Trigonal Sc4AuCu2Ga from first principles

The starting structure is a calculated one from the Alexandria database (agm004797596).

Method
r2SCAN: meta-GGA DFT, gave the structure
HSE06: hybrid DFT, relaxed for itself
PBEsol: plane-wave DFT, relaxed for itself
MACE-MPA-0: machine-learned potential, relaxed for itself

Computing times, on virtual CPUs of a shared AMD EPYC server
Method | k-points | One run
r2SCAN | 9×9×9 | 62 s on 1 CPU
PBEsol | 9×9×9 | 42 s on 1 CPU
r2SCAN+SOC | 9×9×9 | 1.9 min on 2 CPUs
HSE06 | 7×7×7 | 44 s on 8 CPUs
HSEsol | 7×7×7 | 38 s on 8 CPUs
MACE-MPA-0 | n/a | under 1 s on 1 CPU
One run is the wall time to compute the 8-atom cell from scratch, at fixed geometry with those k-points, plus any analysis of its bands, orbitals and charges, which differs between methods.

HSE06 tends to make a metal's bands too wide and its moments too large, so a GGA is often nearer to measurement. The density of states is a broadened average over interpolated bands, and can be 20% or more from the value at the Fermi level itself.

Properties
Property | r2SCAN | HSE06 | PBEsol | MACE-MPA-0
Formation energy (eV/atom) | −0.553 | −0.558 | −0.520 | −0.509
Volume per atom (Å³) | 18.06 | 18.35 | 17.61 | 18.37
Bulk modulus (GPa) | 99 | 95 | 101 | 78
Density of states at E_F (states/eV per atom) | 0.66 | 0.53 | 0.77 | n/a
Shear modulus (GPa) | 44 | 48 | 43 | 43
Debye temperature from elasticity (K) | 329 | 341 | 322 | 324
Highest phonon at Γ (cm⁻¹) | n/a | 232 | 232 | 184

It has no band gap in r2SCAN, and the states at the Fermi level are mainly Sc d. It has none in HSE06 or HSEsol either.

Stability
At 0 K, PBEsol finds no imaginary vibration at the zone centre, though MACE-MPA-0 finds a vibration that is very soft or unstable.

Structure
The crystal is trigonal (R-3m). Its primitive cell in extended XYZ format, in Å:
8
Lattice="-4.6708 0 0 2.3354 -4.045 0 2.3354 1.3483 7.6456" pbc="T T T"
Sc 0 0 2.867
Sc 0 -2.697 4.778
Sc -2.335 -1.348 0.958
Sc 2.335 -1.348 6.688
Cu 0 0 5.655
Cu 0 -2.697 1.991
Ga 2.335 -1.348 3.823
Au 0 0 0